Relaxed structures: Na2CaSnBr6

In Na2CaSnBr6, every Ca atom was replaced by Mg, Sr or Ba. Each began in the structure of Na2CaSnBr6, and the atoms and the lattice relaxed within its symmetry.

Na2CaSnBr6 (R3), relaxed in r2SCAN+SOC (our DFT code):
{"group": "R3", "cell": {"a": 7.418, "c": 20.063}, "sites": [["Br", "9b", 0.0085, 0.6927, 0.901], ["Br", "9b", 0.031, 0.3623, 0.0662], ["Ca", "3a", 0, 0, 0.3059], ["Na", "3a", 0, 0, 0.5009], ["Na", "3a", 0, 0, 0.9988], ["Sn", "3a", 0, 0, 0.8046]]}

Na2CaSnBr6 (R3), relaxed in vdW-DF (SIESTA):
{"group": "R3", "cell": {"a": 7.633, "c": 20.315}, "sites": [["Br", "9b", 0.007, 0.6921, 0.9017], ["Br", "9b", 0.0368, 0.3633, 0.0663], ["Ca", "3a", 0, 0, 0.3034], ["Na", "3a", 0, 0, 0.5036], ["Na", "3a", 0, 0, 0.9998], ["Sn", "3a", 0, 0, 0.8009]]}

Na2MgSnBr6 (R3), relaxed in PBEsol (our DFT code):
{"group": "R3", "cell": {"a": 7.251, "c": 19.337}, "sites": [["Br", "9b", 0.0123, 0.2992, 0.3953], ["Br", "9b", 0.0373, 0.697, 0.9023], ["Mg", "3a", 0, 0, 0.3077], ["Na", "3a", 0, 0, 0.0001], ["Na", "3a", 0, 0, 0.5067], ["Sn", "3a", 0, 0, 0.8044]]}

Na2MgSnBr6 (R3), relaxed in r2SCAN+SOC (our DFT code):
{"group": "R3", "cell": {"a": 7.261, "c": 19.6}, "sites": [["Br", "9b", 0.0088, 0.6419, 0.4299], ["Br", "9b", 0.0426, 0.3671, 0.2709], ["Mg", "3a", 0, 0, 0.6926], ["Na", "3a", 0, 0, 0.0022], ["Na", "3a", 0, 0, 0.4945], ["Sn", "3a", 0, 0, 0.1964]]}

Na2MgSnBr6 (R3), relaxed in vdW-DF (SIESTA):
{"group": "R3", "cell": {"a": 7.485, "c": 19.884}, "sites": [["Br", "9b", 0.0064, 0.6417, 0.4299], ["Br", "9b", 0.0423, 0.3737, 0.2704], ["Mg", "3a", 0, 0, 0.6951], ["Na", "3a", 0, 0, 0.0007], ["Na", "3a", 0, 0, 0.4916], ["Sn", "3a", 0, 0, 0.2001]]}

Na2SrSnBr6 (R3), relaxed in PBEsol (our DFT code):
{"group": "R3", "cell": {"a": 7.508, "c": 19.989}, "sites": [["Br", "9b", 0.0046, 0.3072, 0.5983], ["Br", "9b", 0.0096, 0.7057, 0.0998], ["Na", "3a", 0, 0, 0.5009], ["Na", "3a", 0, 0, 0.998], ["Sn", "3a", 0, 0, 0.196], ["Sr", "3a", 0, 0, 0.6988]]}

Na2SrSnBr6 (R3), relaxed in r2SCAN+SOC (our DFT code):
{"group": "R3", "cell": {"a": 7.545, "c": 20.23}, "sites": [["Br", "9b", 0.0093, 0.3114, 0.5979], ["Br", "9b", 0.0127, 0.7057, 0.0998], ["Na", "3a", 0, 0, 0.5021], ["Na", "3a", 0, 0, 0.9992], ["Sn", "3a", 0, 0, 0.1955], ["Sr", "3a", 0, 0, 0.6983]]}

Na2SrSnBr6 (R3), relaxed in vdW-DF (SIESTA):
{"group": "R3", "cell": {"a": 7.751, "c": 20.472}, "sites": [["Br", "9b", 0.0353, 0.3558, 0.069], ["Br", "9b", 0.0394, 0.6816, 0.5679], ["Na", "3a", 0, 0, 0.0011], ["Na", "3a", 0, 0, 0.5003], ["Sn", "3a", 0, 0, 0.8008], ["Sr", "3a", 0, 0, 0.2989]]}

Na2BaSnBr6 (R3), relaxed in PBEsol (our DFT code):
{"group": "R3", "cell": {"a": 7.627, "c": 20.027}, "sites": [["Ba", "3a", 0, 0, 0.2941], ["Br", "9b", 0.0314, 0.3545, 0.0705], ["Br", "9b", 0.0638, 0.703, 0.5672], ["Na", "3a", 0, 0, 0.0046], ["Na", "3a", 0, 0, 0.4958], ["Sn", "3a", 0, 0, 0.8041]]}

Na2BaSnBr6 (R3), relaxed in r2SCAN+SOC (our DFT code):
{"group": "R3", "cell": {"a": 7.69, "c": 20.162}, "sites": [["Ba", "3a", 0, 0, 0.2935], ["Br", "9b", 0.0344, 0.3504, 0.0712], ["Br", "9b", 0.0669, 0.7079, 0.567], ["Na", "3a", 0, 0, 0.0042], ["Na", "3a", 0, 0, 0.4947], ["Sn", "3a", 0, 0, 0.8047]]}

Na2BaSnBr6 (R3), relaxed in vdW-DF (SIESTA):
{"group": "R3", "cell": {"a": 7.88, "c": 20.406}, "sites": [["Ba", "3a", 0, 0, 0.2902], ["Br", "9b", 0.0361, 0.3507, 0.0713], ["Br", "9b", 0.0653, 0.7091, 0.5685], ["Na", "3a", 0, 0, 0.0042], ["Na", "3a", 0, 0, 0.4969], ["Sn", "3a", 0, 0, 0.8008]]}

Na2SrSnBr6 (R3), held on the lattice of Na2CaSnBr6, relaxed in r2SCAN (our DFT code):
{"group": "R3", "cell": {"a": 7.417, "c": 20.062}, "sites": [["Br", "9b", 0.032, 0.3505, 0.0694], ["Br", "9b", 0.04, 0.6861, 0.5677], ["Na", "3a", 0, 0, 0.4965], ["Na", "3a", 0, 0, 0.9987], ["Sn", "3a", 0, 0, 0.8039], ["Sr", "3a", 0, 0, 0.3013]]}

Na2SrSnBr6 (R3), held on the lattice of Na2CaSnBr6, relaxed in PBEsol (our DFT code):
{"group": "R3", "cell": {"a": 7.392, "c": 19.797}, "sites": [["Br", "9b", 0.0319, 0.3549, 0.0689], ["Br", "9b", 0.0404, 0.6834, 0.5677], ["Na", "3a", 0, 0, 0.0003], ["Na", "3a", 0, 0, 0.4976], ["Sn", "3a", 0, 0, 0.8036], ["Sr", "3a", 0, 0, 0.3005]]}

Na2SrSnBr6 (R3), held on the lattice of Na2CaSnBr6, relaxed in r2SCAN+SOC (our DFT code):
{"group": "R3", "cell": {"a": 7.418, "c": 20.063}, "sites": [["Br", "9b", 0.032, 0.3504, 0.0694], ["Br", "9b", 0.04, 0.6861, 0.5677], ["Na", "3a", 0, 0, 0.4964], ["Na", "3a", 0, 0, 0.9987], ["Sn", "3a", 0, 0, 0.804], ["Sr", "3a", 0, 0, 0.3013]]}

Na2SrSnBr6 (R3), held on the lattice of Na2CaSnBr6, relaxed in vdW-DF (SIESTA):
{"group": "R3", "cell": {"a": 7.633, "c": 20.315}, "sites": [["Br", "9b", 0.0179, 0.3143, 0.5972], ["Br", "9b", 0.0203, 0.7076, 0.0981], ["Na", "3a", 0, 0, 0.0002], ["Na", "3a", 0, 0, 0.5009], ["Sn", "3a", 0, 0, 0.1998], ["Sr", "3a", 0, 0, 0.7016]]}
